Relaxed structures: Ge2SSe

In Ge2SSe, one Ge atom in 16 (next to 2 S and 1 Se) was replaced by Al, Ga or Sb. All runs used one cell of 32 atoms, in which the atoms and the lattice relaxed.

Al substituting for Ge (next to 2 S and 1 Se) in Ge2SSe (P21/m), 1 in 16, spin-polarized, relaxed in rVV10:
32
Lattice="-4.5504 7.6288 0.0387 -4.5504 -7.6288 0.0387 4.4557 0 10.7762" pbc="T T T"
Al -3.616 -4.768 1.211
Ge -3.922 -0.953 1.245
Ge -3.922 6.674 1.245
Ge -3.927 2.861 1.267
S -2.283 -2.854 1.555
S -6.833 0.947 1.593
S -2.34 0.936 1.561
S -2.34 4.786 1.561
Se -4.56 -4.768 3.596
Se -4.547 -0.957 3.804
Se 0.004 -0.951 3.765
Se -4.548 2.861 3.826
Ge -1.755 -2.86 4.01
Ge -6.306 0.953 4.049
Ge -1.739 0.967 3.971
Ge -1.739 4.755 3.971
Ge -2.898 -4.768 6.849
Ge 1.653 -0.965 6.844
Ge -2.897 -0.942 6.883
Ge -2.908 2.861 6.886
Se -0.11 0.953 7.024
Se -0.11 4.769 7.024
Se -0.106 -2.872 7.097
Se -4.656 0.965 7.136
S -2.39 -4.768 9.279
S -2.357 -0.954 9.296
S 2.193 -0.953 9.257
S -2.338 2.861 9.333
Ge -0.744 0.924 9.58
Ge -0.744 4.797 9.58
Ge -0.768 -6.607 9.679
Ge -0.768 -2.929 9.679

Sb substituting for Ge (next to 2 S and 1 Se) in Ge2SSe (P21/m), 1 in 16, relaxed in rVV10:
32
Lattice="-4.5262 7.6158 0.0375 -4.5262 -7.6158 0.0375 4.4354 0 10.997" pbc="T T T"
Sb -3.886 -4.76 1.253
Ge -3.875 -0.907 1.301
Ge -3.886 2.856 1.315
Ge -3.875 6.619 1.301
S -2.208 -2.825 1.628
S -2.249 0.967 1.632
S -2.249 4.744 1.632
S -6.734 0.921 1.666
Se 0.038 -0.952 3.834
Se -4.526 -4.76 3.94
Se -4.488 -0.952 3.872
Se -4.47 2.856 3.9
Ge -1.707 -2.861 4.135
Ge -1.775 0.924 4.09
Ge -1.775 4.788 4.09
Ge -6.233 0.957 4.172
Ge -2.886 -4.76 7.004
Ge -2.882 -0.954 7.006
Ge 1.644 -0.95 6.969
Ge -2.878 2.856 6.998
Se -0.126 -2.858 7.162
Se -4.652 0.954 7.2
Se -0.13 0.951 7.179
Se -0.13 4.761 7.179
S 2.149 -0.955 9.415
S -2.368 -4.76 9.452
S -2.377 -0.949 9.453
S -2.347 2.856 9.466
Ge -0.765 -6.678 9.71
Ge -0.765 -2.842 9.71
Ge -0.731 0.944 9.743
Ge -0.731 4.767 9.743
